Relaxed structures: GaAlN2

A uniaxial stress strained GaAlN2 along [1-100]. Positive strain is tensile. The atoms and the rest of the lattice relaxed, so that the only stress is the imposed one.

GaAlN2 (P3m1), -0.5% uniaxial strain along [1-100], relaxed in PBEsol (VASP):
{"group": "Cm", "cell": {"a": 5.422, "b": 3.151, "c": 5.1, "beta": 90.01}, "sites": [["Al", "2a", 0.3335, 0, 0.0027], ["Ga", "2a", 0.4998, 0.5, 0.5004], ["N", "2a", 0.334, 0, 0.6306], ["N", "2a", 0.4994, 0.5, 0.1162]]}

GaAlN2 (P3m1), -1% uniaxial strain along [1-100], relaxed in PBEsol (VASP):
{"group": "Cm", "cell": {"a": 5.395, "b": 3.156, "c": 5.104, "beta": 90.02}, "sites": [["Al", "2a", 0.3337, 0, 0.0025], ["Ga", "2a", 0.4995, 0.5, 0.5002], ["N", "2a", 0.3348, 0, 0.6308], ["N", "2a", 0.4987, 0.5, 0.1164]]}

GaAlN2 (P3m1), -1.5% uniaxial strain along [1-100], relaxed in PBEsol (VASP):
{"group": "Cm", "cell": {"a": 5.367, "b": 3.162, "c": 5.108, "beta": 90.03}, "sites": [["Al", "2a", 0.3339, 0, 0.0023], ["Ga", "2a", 0.4993, 0.5, 0.5], ["N", "2a", 0.3355, 0, 0.6311], ["N", "2a", 0.498, 0.5, 0.1166]]}

GaAlN2 (P3m1), -1.5% uniaxial strain along [1-100], other dimensions held, relaxed in PBEsol (VASP):
{"group": "Cm", "cell": {"a": 5.367, "b": 3.146, "c": 5.096, "beta": 90.0}, "sites": [["Al", "2a", 0.3337, 0, 0.0023], ["Ga", "2a", 0.4995, 0.5, 0.4999], ["N", "2a", 0.335, 0, 0.6311], ["N", "2a", 0.4985, 0.5, 0.1167]]}
